Relaxed structures: B2NP

In B2NP, every B atom was replaced by Al or Ga. Each began in the structure of B2NP, and the atoms and the lattice relaxed within its symmetry.

Ga2NP (P-6m2), unstable to distortion according to a learned potential, relaxed in PBE+D3(BJ) (Quantum ESPRESSO) (doubtful):
{"group": "P-6m2", "cell": {"a": 3.622, "c": 6.842}, "sites": [["Ga", "1a", 0, 0, 0], ["Ga", "1b", 0, 0, 0.5], ["N", "1e", "2/3", "1/3", 0], ["P", "1d", "1/3", "2/3", 0.5]]}
